Trigonal KLuF4 from first principles

The starting structure is that of SrF2 (Fm-3m), with Sr replaced by equal parts of K and Lu in one ordered arrangement.

Structure relaxed by PBEsol in the program GPAW. Also run on that structure: the hybrid HSE06 (VASP) and revPBE (Quantum ESPRESSO). Relaxed separately: the machine-learned potential PET-MAD-S 1.6.

Computing times, on virtual CPUs of a shared server
Method | k-points | One run
PBEsol (GPAW) | 7×7×7 | 5.9 min on 2 CPUs
revPBE (Quantum ESPRESSO) | 7×7×7 | not given
HSE06 (VASP) | 4×4×4 | not given
PET-MAD-S 1.6 | n/a | under 1 s on 1 CPU
One run is the wall time to compute the 6-atom cell from scratch, at fixed geometry with those k-points, plus any analysis of its bands, orbitals and charges, which differs between methods.

The crystal is trigonal (R-3m). Its primitive cell in extended XYZ format, in Å:
6
Lattice="1.9565 3.3888 0 -1.9565 3.3888 0 0 -2.2592 6.8938" pbc="T T T"
F 0 0 2.112
F 0 2.259 0.452
F 0 2.259 6.442
F 0 4.518 4.782
K 0 2.259 3.447
Lu 0 0 0

K has 8 F at 2.62 to 2.99 Å; Lu has 8 F at 2.11 to 2.30 Å.

At 0 K, PBEsol finds no imaginary vibration at the zone centre.

Property | Method and value
Band gap (eV) | PBEsol gives 6.33, HSE06 gives 9.21, revPBE gives 7.49
Formation energy (eV/atom) | PBEsol gives −3.629, PET-MAD-S 1.6 gives −3.972
Volume per atom (Å³) | PBEsol gives 15.24, PET-MAD-S 1.6 gives 15.27
Bulk modulus (GPa) | PBEsol gives 58, PET-MAD-S 1.6 gives 59
Harmonic-mean electron mass (m_e) | PBEsol gives 0.525, revPBE gives 0.544
Shear modulus (GPa) | PBEsol gives 31, PET-MAD-S 1.6 gives 31
Debye temperature from elasticity (K) | PBEsol gives 323, PET-MAD-S 1.6 gives 323
Highest TO phonon at Γ (cm⁻¹) | PBEsol gives 466, PET-MAD-S 1.6 gives 464

In PBEsol the gap is nearly direct; the conduction edge is mainly F s and Lu s. In VASP, PBEsol gives a band gap of 6.99 eV.